Relaxed structures: MgLuYAl

Films of MgLuYAl with (110) faces were cut to different thicknesses. Each has the bulk's composition, and bare surfaces. The in-plane lattice was held at the bulk's, and all atoms relaxed.

The (110) surface of MgLuYAl (F-43m), 5.1 Å film, relaxed in PBEsol (VASP):
8
Lattice="7.2017 0 0 0 5.0924 0 0 0 15.5462" pbc="T T F"
Mg 3.337 2.546 6.061
Y 5.505 0 6.392
Al 0.224 2.546 6.554
Lu 1.736 0 6.937
Lu 5.337 2.546 8.609
Al 3.825 0 8.992
Y 1.904 2.546 9.154
Mg 6.938 0 9.485

The (110) surface of MgLuYAl (F-43m), 7.6 Å film, relaxed in PBEsol (VASP):
12
Lattice="7.2017 0 0 0 5.0924 0 0 0 18.0925" pbc="T T F"
Mg 3.573 2.546 6.239
Lu 1.782 0 6.587
Y 5.415 0 6.556
Al 0.011 2.546 6.637
Al 3.622 0 9.046
Mg 7.192 0 9.046
Y 1.918 2.546 9.046
Lu 5.315 2.546 9.046
Lu 1.782 0 11.505
Y 5.415 0 11.536
Al 0.011 2.546 11.455
Mg 3.573 2.546 11.854

The (110) surface of MgLuYAl (F-43m), 10.2 Å film, relaxed in PBEsol (VASP):
16
Lattice="7.2017 0 0 0 5.0924 0 0 0 20.6387" pbc="T T F"
Mg 3.567 2.546 6.18
Lu 1.784 0 6.533
Y 5.414 0 6.532
Al 0.014 2.546 6.602
Y 1.855 2.546 9.049
Lu 5.359 2.546 9.018
Mg 0.01 0 9.062
Al 3.603 0 9.1
Al 0.002 2.546 11.538
Lu 1.759 0 11.621
Y 5.455 0 11.59
Mg 3.611 2.546 11.576
Al 3.615 0 14.036
Y 1.813 2.546 14.106
Lu 5.384 2.546 14.106
Mg 7.167 0 14.459
